Relaxed structures: Cu2Ti3TeP6O24

Biaxial strain was applied to Cu2Ti3TeP6O24 in the (0001) plane. Positive strain is tensile. Indices refer to the conventional cell of the ordered crystal (R3). The atoms and the rest of the lattice relaxed, so that the only stress is the imposed one.

Cu2Ti3TeP6O24 (R3), unstable to distortion according to a learned potential, relaxed in r2SCAN:
{"group": "R3", "cell": {"a": 8.662, "c": 21.148}, "sites": [["Cu", "3a", 0, 0, 0.5012], ["Cu", "3a", 0, 0, 0.9951], ["O", "9b", 0.0028, 0.1793, 0.5864], ["O", "9b", 0.0203, 0.2208, 0.1892], ["O", "9b", 0.0212, 0.8372, 0.4196], ["O", "9b", 0.0333, 0.1897, 0.9195], ["O", "9b", 0.1493, 0.6759, 0.477], ["O", "9b", 0.1494, 0.4796, 0.9746], ["O", "9b", 0.1631, 0.7029, 0.7407], ["O", "9b", 0.1664, 0.6952, 0.3589], ["P", "9b", 0.0362, 0.3685, 0.9185], ["P", "9b", 0.0533, 0.6778, 0.4163], ["Te", "3a", 0, 0, 0.1414], ["Ti", "3a", 0, 0, 0.3582], ["Ti", "3a", 0, 0, 0.6434], ["Ti", "3a", 0, 0, 0.8587]]}

Cu2Ti3TeP6O24 (R3), unstable to distortion according to a learned potential, relaxed in PBEsol:
{"group": "R3", "cell": {"a": 8.684, "c": 20.999}, "sites": [["Cu", "3a", 0, 0, 0.5014], ["Cu", "3a", 0, 0, 0.9953], ["O", "9b", 0.0006, 0.1773, 0.5851], ["O", "9b", 0.015, 0.2187, 0.1882], ["O", "9b", 0.0225, 0.8385, 0.4207], ["O", "9b", 0.0307, 0.1879, 0.9209], ["O", "9b", 0.149, 0.6736, 0.4777], ["O", "9b", 0.1494, 0.4813, 0.975], ["O", "9b", 0.1622, 0.7012, 0.7396], ["O", "9b", 0.1676, 0.6962, 0.3584], ["P", "9b", 0.0364, 0.3686, 0.9185], ["P", "9b", 0.0536, 0.6781, 0.4164], ["Te", "3a", 0, 0, 0.1405], ["Ti", "3a", 0, 0, 0.3588], ["Ti", "3a", 0, 0, 0.6427], ["Ti", "3a", 0, 0, 0.8595]]}

Cu2Ti3TeP6O24 (R3), -3% biaxial strain in the (0001) plane, relaxed in r2SCAN:
{"group": "R3", "cell": {"a": 8.403, "c": 21.784}, "sites": [["Cu", "3a", 0, 0, 0.0062], ["Cu", "3a", 0, 0, 0.5001], ["O", "9b", 0.001, 0.1877, 0.6915], ["O", "9b", 0.0048, 0.8267, 0.5811], ["O", "9b", 0.0171, 0.8181, 0.1915], ["O", "9b", 0.0438, 0.8412, 0.3066], ["O", "9b", 0.0636, 0.8501, 0.9269], ["O", "9b", 0.1512, 0.4363, 0.4732], ["O", "9b", 0.1674, 0.4719, 0.0773], ["O", "9b", 0.195, 0.4666, 0.7506], ["P", "9b", 0.0023, 0.2974, 0.7476], ["P", "9b", 0.0083, 0.7185, 0.2514], ["Te", "3a", 0, 0, 0.8585], ["Ti", "3a", 0, 0, 0.1436], ["Ti", "3a", 0, 0, 0.3559], ["Ti", "3a", 0, 0, 0.6424]]}

Cu2Ti3TeP6O24 (R3), -1.5% biaxial strain in the (0001) plane, relaxed in r2SCAN:
{"group": "R3", "cell": {"a": 8.533, "c": 21.476}, "sites": [["Cu", "3a", 0, 0, 0.0057], ["Cu", "3a", 0, 0, 0.4989], ["O", "9b", 0.0018, 0.1871, 0.6917], ["O", "9b", 0.0112, 0.8162, 0.1906], ["O", "9b", 0.0368, 0.8377, 0.3071], ["O", "9b", 0.049, 0.8394, 0.927], ["O", "9b", 0.1425, 0.4418, 0.4753], ["O", "9b", 0.162, 0.48, 0.0789], ["O", "9b", 0.1642, 0.6767, 0.2471], ["O", "9b", 0.1859, 0.4718, 0.7489], ["P", "9b", 0.0016, 0.2974, 0.7478], ["P", "9b", 0.0098, 0.7194, 0.2509], ["Te", "3a", 0, 0, 0.8588], ["Ti", "3a", 0, 0, 0.1425], ["Ti", "3a", 0, 0, 0.3562], ["Ti", "3a", 0, 0, 0.6418]]}

Cu2Ti3TeP6O24 (R3), -1.5% biaxial strain in the (0001) plane, relaxed in PBEsol:
{"group": "R3", "cell": {"a": 8.554, "c": 21.325}, "sites": [["Cu", "3a", 0, 0, 0.5017], ["Cu", "3a", 0, 0, 0.9942], ["O", "9b", 0.0005, 0.1855, 0.3087], ["O", "9b", 0.0127, 0.1838, 0.5865], ["O", "9b", 0.0129, 0.8334, 0.4208], ["O", "9b", 0.0283, 0.2234, 0.1899], ["O", "9b", 0.0441, 0.1926, 0.9194], ["O", "9b", 0.1479, 0.6736, 0.4768], ["O", "9b", 0.1711, 0.7118, 0.7385], ["O", "9b", 0.1715, 0.7037, 0.3591], ["P", "9b", 0.0373, 0.3693, 0.9188], ["P", "9b", 0.0528, 0.6766, 0.416], ["Te", "3a", 0, 0, 0.1403], ["Ti", "3a", 0, 0, 0.3587], ["Ti", "3a", 0, 0, 0.6433], ["Ti", "3a", 0, 0, 0.8584]]}

Cu2Ti3TeP6O24 (R3), +1.5% biaxial strain in the (0001) plane, relaxed in r2SCAN:
{"group": "R3", "cell": {"a": 8.793, "c": 20.809}, "sites": [["Cu", "3a", 0, 0, 0.5008], ["Cu", "3a", 0, 0, 0.996], ["O", "9b", 0.0118, 0.2168, 0.1879], ["O", "9b", 0.0262, 0.1881, 0.9206], ["O", "9b", 0.0274, 0.8399, 0.4196], ["O", "9b", 0.1503, 0.4796, 0.9746], ["O", "9b", 0.1511, 0.677, 0.4778], ["O", "9b", 0.1559, 0.6968, 0.7415], ["O", "9b", 0.1565, 0.4859, 0.2519], ["O", "9b", 0.165, 0.6912, 0.3583], ["P", "9b", 0.0359, 0.368, 0.9183], ["P", "9b", 0.0546, 0.6794, 0.4166], ["Te", "3a", 0, 0, 0.1414], ["Ti", "3a", 0, 0, 0.3584], ["Ti", "3a", 0, 0, 0.6426], ["Ti", "3a", 0, 0, 0.8596]]}

Cu2Ti3TeP6O24 (R3), +1.5% biaxial strain in the (0001) plane, relaxed in PBEsol:
{"group": "R3", "cell": {"a": 8.814, "c": 20.663}, "sites": [["Cu", "3a", 0, 0, 0.501], ["Cu", "3a", 0, 0, 0.9961], ["O", "9b", 0.0077, 0.2154, 0.1869], ["O", "9b", 0.0247, 0.1869, 0.9219], ["O", "9b", 0.0277, 0.8406, 0.4206], ["O", "9b", 0.1502, 0.4814, 0.975], ["O", "9b", 0.1512, 0.6753, 0.4785], ["O", "9b", 0.1556, 0.6959, 0.7406], ["O", "9b", 0.1577, 0.4861, 0.2508], ["O", "9b", 0.1662, 0.6924, 0.3578], ["P", "9b", 0.036, 0.3681, 0.9183], ["P", "9b", 0.0549, 0.6797, "5/12"], ["Te", "3a", 0, 0, 0.1405], ["Ti", "3a", 0, 0, 0.359], ["Ti", "3a", 0, 0, 0.6418], ["Ti", "3a", 0, 0, 0.8603]]}

Cu2Ti3TeP6O24 (R3), +3% biaxial strain in the (0001) plane, relaxed in r2SCAN:
{"group": "R3", "cell": {"a": 8.923, "c": 20.483}, "sites": [["Cu", "3a", 0, 0, 0.5008], ["Cu", "3a", 0, 0, 0.9972], ["O", "9b", 0.0064, 0.2114, 0.1872], ["O", "9b", 0.0247, 0.1893, 0.9213], ["O", "9b", 0.0323, 0.842, 0.4198], ["O", "9b", 0.1489, 0.6944, 0.7419], ["O", "9b", 0.151, 0.4799, 0.975], ["O", "9b", 0.1546, 0.6798, 0.4784], ["O", "9b", 0.1557, 0.4818, 0.2507], ["O", "9b", 0.1669, 0.6918, 0.3576], ["P", "9b", 0.0369, 0.3683, 0.9183], ["P", "9b", 0.0574, 0.6822, 0.4166], ["Te", "3a", 0, 0, 0.141], ["Ti", "3a", 0, 0, 0.359], ["Ti", "3a", 0, 0, 0.6416], ["Ti", "3a", 0, 0, 0.8601]]}

Cu2Ti3TeP6O24 (R3), +3% biaxial strain in the (0001) plane, relaxed in PBEsol:
{"group": "R3", "cell": {"a": 8.944, "c": 20.336}, "sites": [["Cu", "3a", 0, 0, 0.5008], ["Cu", "3a", 0, 0, 0.9973], ["O", "9b", 0.0036, 0.2123, 0.186], ["O", "9b", 0.0233, 0.1879, 0.9225], ["O", "9b", 0.0316, 0.842, 0.4206], ["O", "9b", 0.1495, 0.6933, 0.7413], ["O", "9b", 0.1511, 0.4817, 0.9752], ["O", "9b", 0.1543, 0.678, 0.4791], ["O", "9b", 0.1565, 0.4828, 0.2501], ["O", "9b", 0.1669, 0.6916, 0.3572], ["P", "9b", 0.0365, 0.3678, 0.9182], ["P", "9b", 0.057, 0.6819, 0.4168], ["Te", "3a", 0, 0, 0.1399], ["Ti", "3a", 0, 0, 0.3591], ["Ti", "3a", 0, 0, 0.6409], ["Ti", "3a", 0, 0, 0.8608]]}

Cu2Ti3TeP6O24 (R3), +3% biaxial strain in the (0001) plane, other dimensions held, relaxed in r2SCAN:
{"group": "R3", "cell": {"a": 8.923, "c": 21.143}, "sites": [["Cu", "3a", 0, 0, 0.4966], ["Cu", "3a", 0, 0, 0.9918], ["O", "9b", 0.0124, 0.208, 0.1909], ["O", "9b", 0.0277, 0.1917, 0.9184], ["O", "9b", 0.0353, 0.8436, 0.4179], ["O", "9b", 0.1492, 0.6966, 0.744], ["O", "9b", 0.1533, 0.4776, 0.9752], ["O", "9b", 0.1564, 0.4793, 0.2532], ["O", "9b", 0.1586, 0.6839, 0.4764], ["O", "9b", 0.1665, 0.689, 0.3586], ["P", "9b", 0.0392, 0.3709, 0.9192], ["P", "9b", 0.0591, 0.6823, 0.4162], ["Te", "3a", 0, 0, 0.1428], ["Ti", "3a", 0, 0, 0.3581], ["Ti", "3a", 0, 0, 0.6429], ["Ti", "3a", 0, 0, 0.8577]]}

Cu2Ti3TeP6O24 (R3), +3% biaxial strain in the (0001) plane, other dimensions held, relaxed in PBEsol:
{"group": "R3", "cell": {"a": 8.944, "c": 20.999}, "sites": [["Cu", "3a", 0, 0, 0.4926], ["Cu", "3a", 0, 0, 0.9899], ["O", "9b", 0.011, 0.2108, 0.1896], ["O", "9b", 0.0261, 0.1904, 0.9198], ["O", "9b", 0.0337, 0.8421, 0.4187], ["O", "9b", 0.1515, 0.696, 0.7437], ["O", "9b", 0.1533, 0.4797, 0.9754], ["O", "9b", 0.157, 0.6807, 0.4775], ["O", "9b", 0.1575, 0.4808, 0.2533], ["O", "9b", 0.1655, 0.687, 0.3585], ["P", "9b", 0.0383, 0.3706, 0.9191], ["P", "9b", 0.0579, 0.6806, 0.4167], ["Te", "3a", 0, 0, 0.1415], ["Ti", "3a", 0, 0, 0.358], ["Ti", "3a", 0, 0, 0.6423], ["Ti", "3a", 0, 0, 0.8587]]}
